Crystal record: Hf2GeSi3N8 (Pm)

Hf2GeSi3N8 was modelled from Sn2GeSi3N8 (Pm; itself made from Si3N4 by substitution) by replacing Sn by Hf.

Method
PBE: plane-wave DFT (VASP), gave the structure
HSE06@PBE: hybrid DFT (GPAW), at the PBE geometry
PET-MAD-S 1.6+D3(BJ): machine-learned potential, relaxed for itself

Computing times, on virtual CPUs of a shared server
Method | k-points | One run
PBE (VASP) | 4×9×4 | not given
GLLB-SC (GPAW) | 4×9×4 | 7.8 min on 2 CPUs
HSE06@PBE (GPAW) | 2×5×2 | 3.4 min on 4 CPUs
PET-MAD-S 1.6+D3(BJ) | n/a | under 1 s on 1 CPU
One run is the wall time to compute the 14-atom cell from scratch, at fixed geometry with those k-points, plus any analysis of its bands, orbitals and charges, which differs between methods.

Structure
The crystal is monoclinic, Pm (No. 6), with a = 7.988 Å, b = 3.112 Å, c = 8.012 Å, β = 115.5°. Its sites are N 1a (0.304, 0, 0.655), 1b (0.652, 1/2, 0.300), 1a (0.958, 0, 0.311), 1b (0.292, 1/2, 0.307), 1b (0.717, 1/2, 0.995), 1a (0.356, 0, 0.026), 1b (0.060, 1/2, 0.751), 1a (0.663, 0, 0.645); Si 1b (0.414, 1/2, 0.165), 1b (0.829, 1/2, 0.230), 1a (0.179, 0, 0.786); Ge 1a (0.222, 0, 0.400); Hf 1a (0.579, 0, 0.845), 1b (0.774, 1/2, 0.584). Hf has 4 N at 1.96 to 2.09 Å; Si has 4 N at 1.70 to 1.85 Å; Ge has 4 N at 1.86 to 1.91 Å.

Properties
Property | Method and value
Band gap (eV) | PBE gives 2.26, HSE06@PBE gives 3.57
Formation energy (eV/atom) | PBE gives −0.912, PET-MAD-S 1.6+D3(BJ) gives −1.147
Volume per atom (Å³) | PBE gives 12.84, PET-MAD-S 1.6+D3(BJ) gives 12.29
Harmonic-mean electron mass (m_e) | PBE gives 0.449

In PBE the gap is nearly direct; the valence edge is mainly N p. In GPAW, PBE gives a formation energy of −0.822 eV/atom.

Stability
At 0 K, PET-MAD-S 1.6+D3(BJ) finds almost no stiffness against one strain.